Crystal record: Sc4COCl4 (P2/m)

The starting structure is that of Sc2NCl2 (P-3m1), with N replaced by equal parts of C and O in one ordered arrangement.

The geometry is from PBE+D3(BJ) (VASP, 520 eV cutoff) under symmetry constraints.

Computing times, on virtual CPUs of a shared server
Method | k-points | One run
PBE+D3(BJ) (VASP) | 6×10×4 | not given
r2SCAN (GPAW) | 6×10×4 | 14 min on 8 CPUs
One run is the wall time to compute the 10-atom cell from scratch, at fixed geometry with those k-points, plus any analysis of its bands, orbitals and charges, which differs between methods.

The density of states is a broadened average over interpolated bands, and can be 20% or more from the value at the Fermi level itself. The formation energy's elemental references include diamond-cubic C. The k-mesh alone can make changes of about 3% in the density of states, so its trend here is hardly resolved.

data_Sc4COCl4
_symmetry_space_group_name_H-M 'P2/m'
_symmetry_Int_Tables_number 10
_cell_length_a 5.843
_cell_length_b 3.369
_cell_length_c 8.79
_cell_angle_alpha 90
_cell_angle_beta 90.04
_cell_angle_gamma 90
loop_
_atom_site_label
_atom_site_fract_x
_atom_site_fract_y
_atom_site_fract_z
C1 0.5 0.5 0.5
O1 0 0 0.5
Cl1 0.6714 0 0.1721
Cl2 0.1627 0.5 0.1746
Sc1 0.3416 0 0.3611
Sc2 0.1749 0.5 0.636

Property | PBE+D3(BJ)
Formation energy (eV/atom) | −2.113
Volume per atom (Å³) | 17.30
Density of states at E_F (states/eV per atom) | 0.31

It has no band gap in PBE+D3(BJ), and the states at the Fermi level are mainly Sc d.